Crystal record: Ge5SSeTe3 (Cm)

The starting structure is that of GeTe (R3m), with 1/5 of the Te replaced by Se and 1/5 of the Te replaced by S in one ordered arrangement.

PBE: plane-wave DFT (GPAW), gave the structure
PBE0@PBE: hybrid DFT (GPAW), at the PBE geometry
SevenNet-l3i5: machine-learned potential, relaxed for itself

Computing times, on virtual CPUs of a shared server
Method | k-points | One run
PBE (GPAW) | 8×8×2 | 2.1 min on 2 CPUs
PBE0@PBE (GPAW) | 4×4×1 | 54 s on 2 CPUs
SevenNet-l3i5 | n/a | under 1 s on 1 CPU
One run is the wall time to compute the 10-atom cell from scratch, at fixed geometry with those k-points, plus any analysis of its bands, orbitals and charges, which differs between methods.

The PBE0@PBE k-mesh misses a band edge, which was reached by a step of 0.27 eV along the PBE bands. Spin-orbit coupling is left out of the properties listed below, though the crystal holds Te. The formation energy's elemental references include the S8 molecule.

Method | Band gap (eV) | Formation energy (eV/atom) | Volume per atom (Å³) | Bulk modulus (GPa)
PBE | 0.60 | −0.139 | 25.69 | n/a
PBE0@PBE | 1.47 | n/a | n/a | n/a
SevenNet-l3i5 | n/a | −0.141 | 26.15 | 27

In PBE the gap is nearly direct; the valence edge is mainly Te p and Ge s; the conduction edge is mainly Ge p and Te s.

At 0 K, SevenNet-l3i5 finds no imaginary vibration in a supercell of 40 atoms.

data_Ge5SSeTe3
_symmetry_space_group_name_H-M 'Cm'
_symmetry_Int_Tables_number 8
_cell_length_a 7.523
_cell_length_b 4.1
_cell_length_c 16.766
_cell_angle_alpha 90
_cell_angle_beta 96.54
_cell_angle_gamma 90
loop_
_atom_site_label
_atom_site_fract_x
_atom_site_fract_y
_atom_site_fract_z
S1 0.8474 0 0.6959
Ge1 0.0097 0 0.0027
Ge2 0.4069 0 0.1911
Ge3 0.8072 0 0.4036
Ge4 0.2135 0 0.6157
Ge5 0.6126 0 0.7894
Se1 0.6558 0 0.0915
Te1 0.0651 0 0.2928
Te2 0.4685 0 0.5045
Te3 0.2661 0 0.8918